Crystal record: MgZr2Al (P4/mmm)

The starting structure is a calculated one from the Alexandria database (agm003169203).

r2SCAN: meta-GGA DFT (VASP), gave the structure
PBEsol: plane-wave DFT (VASP), relaxed for itself
PET-OMAD-S: machine-learned potential, relaxed for itself

Computing times, on virtual CPUs of a shared AMD EPYC server
Method | k-points | One run
r2SCAN (VASP) | 12×12×4 | 3.1 min on 1 CPU
PBEsol (VASP) | 12×12×4 | 48 s on 1 CPU
r2SCAN+rVV10 (VASP) | 12×12×4 | 3.8 min on 1 CPU
HSE06 (VASP) | 10×10×4 | 3.2 min on 16 CPUs
HSE12s (VASP) | 10×10×4 | 3.8 min on 16 CPUs
PET-OMAD-S | n/a | under 1 s on 1 CPU
One run is the wall time to compute the 4-atom cell from scratch, at fixed geometry with those k-points, plus any analysis of its bands, orbitals and charges, which differs between methods. HSE06 (VASP) takes its exact exchange from every second k-point along each axis. HSE12s (VASP) takes its exact exchange from every second k-point along each axis.

The thermal expansion is from quasi-harmonic theory to first order, for the perfect crystal. Against 74 measured crystals, r2SCAN's mean coefficient was typically 10% off, and one time in ten 30% or more. PBEsol's was no worse, at 9% and 21%. The phonons were computed in supercells, with k-meshes of their own and a smearing of 0.3 eV. The learned potential's expansion is only a rough guide: typically 10% off PBEsol's, and at times a third or more. A metal's electrons add a small part, which the learned potential leaves out. The heat capacity is that of harmonic phonons and any free electrons at the static lattice, with the work of expansion. Against 65 measured crystals, the heat capacity in r2SCAN or PBEsol was typically 1.5% off, and one time in ten 5% or more.

The crystal is tetragonal (P4/mmm). Its primitive cell in extended XYZ format, in Å:
4
Lattice="3.0144 0 0 0 3.0144 0 0 0 9.1788" pbc="T T T"
Mg 0 0 0
Al 0 0 4.589
Zr 1.507 1.507 2.572
Zr 1.507 1.507 6.607

Method | Formation energy (eV/atom) | Volume per atom (Å³) | Mean linear thermal expansion coefficient at 300 K (10⁻⁶/K) | Heat capacity at constant pressure at 300 K (J/(K·mol of atoms))
r2SCAN | −0.249 | 20.85 | 9.30 | 23.8
PBEsol | −0.232 | 20.33 | 9.53 | 23.8
PET-OMAD-S | −0.220 | 20.23 | 3.35 | 23.1

It has no band gap in r2SCAN, and the states at the Fermi level are mainly Zr d. It has none in HSE06 or HSE12s either.

At 0 K, r2SCAN finds no imaginary vibration at the zone centre.